Relaxed structures: MgPd5P

One point defect at a time was put into MgPd5P: Mg-on-P antisite; Mg-on-Pd antisite (12-fold site). The perfect cell has 28 atoms. Its lattice was held, and the atoms relaxed.

MgPd5P (P4/mmm), relaxed in r2SCAN (VASP):
{"group": "P4/mmm", "cell": {"a": 3.91, "c": 6.913}, "sites": [["Mg", "1c", 0.5, 0.5, 0], ["P", "1b", 0, 0, 0.5], ["Pd", "1a", 0, 0, 0], ["Pd", "4i", 0, 0.5, 0.2961]]}

A neutral Mg-on-P antisite in MgPd5P (P4/mmm), 28-atom cell, relaxed in r2SCAN (VASP):
{"group": "I4/mmm", "cell": {"a": 7.819, "c": 13.827}, "sites": [["Mg", "2a", 0, 0, 0], ["Mg", "8f", 0.25, 0.25, 0.25], ["P", "2b", 0, 0, 0.5], ["P", "4c", 0, 0.5, 0], ["Pd", "4d", 0, 0.5, 0.25], ["Pd", "4e", 0, 0, 0.2459], ["Pd", "16n", 0, 0.2471, 0.3978], ["Pd", "16n", 0, 0.2588, 0.106]]}

A neutral Mg-on-P antisite in MgPd5P (P4/mmm), 28-atom cell, relaxed in PBEsol (VASP):
{"group": "I4/mmm", "cell": {"a": 7.767, "c": 13.718}, "sites": [["Mg", "2a", 0, 0, 0], ["Mg", "8f", 0.25, 0.25, 0.25], ["P", "2b", 0, 0, 0.5], ["P", "4c", 0, 0.5, 0], ["Pd", "4d", 0, 0.5, 0.25], ["Pd", "4e", 0, 0, 0.2462], ["Pd", "16n", 0, 0.2473, 0.3979], ["Pd", "16n", 0, 0.259, 0.1063]]}

A neutral Mg-on-Pd antisite (12-fold site) in MgPd5P (P4/mmm), 28-atom cell, relaxed in r2SCAN (VASP):
{"group": "I4/mmm", "cell": {"a": 7.819, "c": 13.827}, "sites": [["Mg", "2a", 0, 0, 0], ["Mg", "8h", 0.238, 0.238, 0.5], ["P", "4d", 0, 0.5, 0.25], ["P", "4e", 0, 0, 0.2467], ["Pd", "2b", 0, 0, 0.5], ["Pd", "4c", 0, 0.5, 0], ["Pd", "16n", 0, 0.249, 0.144], ["Pd", "16n", 0, 0.2504, 0.349]]}

A neutral Mg-on-Pd antisite (12-fold site) in MgPd5P (P4/mmm), 28-atom cell, relaxed in PBEsol (VASP):
{"group": "I4/mmm", "cell": {"a": 7.767, "c": 13.718}, "sites": [["Mg", "2a", 0, 0, 0], ["Mg", "8h", 0.2387, 0.2387, 0.5], ["P", "4d", 0, 0.5, 0.25], ["P", "4e", 0, 0, 0.247], ["Pd", "2b", 0, 0, 0.5], ["Pd", "4c", 0, 0.5, 0], ["Pd", "16n", 0, 0.2496, 0.1447], ["Pd", "16n", 0, 0.2502, 0.3493]]}
